Relaxed structures: PtNi3Si4

One point defect at a time was put into PtNi3Si4: Pt-on-Si antisite (next to 6 Ni, 1 Pt and 6 Si); Si-on-Pt antisite. The perfect cell has 32 atoms. Its lattice was held, and the atoms relaxed.

PtNi3Si4 (R3), relaxed in r2SCAN (VASP):
{"group": "R3", "cell": {"a": 6.496, "c": 7.901}, "sites": [["Ni", "9b", 0.0395, 0.7676, 0.6133], ["Pt", "3a", 0, 0, 0.1482], ["Si", "3a", 0, 0, 0.8294], ["Si", "9b", 0.0941, 0.404, 0.0608]]}

A neutral Pt-on-Si antisite (next to 6 Ni, 1 Pt and 6 Si) in PtNi3Si4 (R3), 32-atom cell, relaxed in r2SCAN (VASP):
{"group": "R3", "cell": {"a": 12.993, "c": 7.901}, "sites": [["Ni", "9b", 0.0174, 0.6314, 0.3939], ["Ni", "9b", 0.0243, 0.1547, 0.4045], ["Ni", "9b", 0.032, 0.219, 0.7229], ["Ni", "9b", 0.1747, 0.4569, 0.7061], ["Pt", "3a", 0, 0, 0.1762], ["Pt", "3a", 0, 0, 0.8274], ["Pt", "9b", 0.1619, 0.8282, 0.1829], ["Si", "9b", 0.0455, 0.8498, 0.9442], ["Si", "9b", 0.0481, 0.3494, 0.9381], ["Si", "9b", 0.1353, 0.1243, 0.6046], ["Si", "9b", 0.1629, 0.827, 0.5009], ["Si", "9b", 0.1696, 0.7002, 0.9341]]}

A neutral Pt-on-Si antisite (next to 6 Ni, 1 Pt and 6 Si) in PtNi3Si4 (R3), 32-atom cell, relaxed in PBEsol (VASP):
{"group": "R3", "cell": {"a": 12.987, "c": 7.902}, "sites": [["Ni", "9b", 0.0509, 0.2092, 0.9608], ["Ni", "9b", 0.0516, 0.7014, 0.9402], ["Ni", "9b", 0.1468, 0.4482, 0.9445], ["Ni", "9b", 0.1546, 0.0241, 0.5954], ["Pt", "3a", 0, 0, 0.1693], ["Pt", "3a", 0, 0, 0.8225], ["Pt", "9b", 0.0007, 0.5051, 0.1499], ["Si", "9b", 0.0024, 0.5066, 0.8325], ["Si", "9b", 0.0119, 0.8774, 0.3951], ["Si", "9b", 0.0163, 0.3817, 0.3955], ["Si", "9b", 0.0335, 0.8356, 0.7326], ["Si", "9b", 0.1835, 0.7135, 0.723]]}

A neutral Si-on-Pt antisite in PtNi3Si4 (R3), 32-atom cell, relaxed in r2SCAN (VASP):
{"group": "R3", "cell": {"a": 12.993, "c": 7.901}, "sites": [["Ni", "9b", 0.0137, 0.628, 0.3924], ["Ni", "9b", 0.0165, 0.1302, 0.3661], ["Ni", "9b", 0.0451, 0.2454, 0.7363], ["Ni", "9b", 0.183, 0.4729, 0.7224], ["Pt", "9b", 0.1656, 0.8228, 0.1999], ["Si", "3a", 0, 0, 0.1359], ["Si", "3a", 0, 0, 0.7841], ["Si", "9b", 0.0088, 0.8705, 0.5931], ["Si", "9b", 0.0433, 0.8564, 0.9396], ["Si", "9b", 0.0555, 0.3564, 0.9601], ["Si", "9b", 0.1515, 0.7032, 0.9427], ["Si", "9b", 0.1692, 0.3456, 0.5075]]}

A neutral Si-on-Pt antisite in PtNi3Si4 (R3), 32-atom cell, relaxed in PBEsol (VASP):
{"group": "R3", "cell": {"a": 12.987, "c": 7.902}, "sites": [["Ni", "9b", 0.0465, 0.1965, 0.9404], ["Ni", "9b", 0.0532, 0.7029, 0.9416], ["Ni", "9b", 0.1341, 0.0174, 0.6224], ["Ni", "9b", 0.1367, 0.4274, 0.9432], ["Pt", "9b", 0.0043, 0.5072, 0.14], ["Si", "3a", 0, 0, 0.1988], ["Si", "3a", 0, 0, 0.851], ["Si", "9b", 0.0016, 0.8706, 0.4019], ["Si", "9b", 0.0112, 0.5038, 0.8297], ["Si", "9b", 0.0188, 0.3863, 0.3818], ["Si", "9b", 0.0364, 0.8184, 0.723], ["Si", "9b", 0.1887, 0.1437, 0.0595]]}
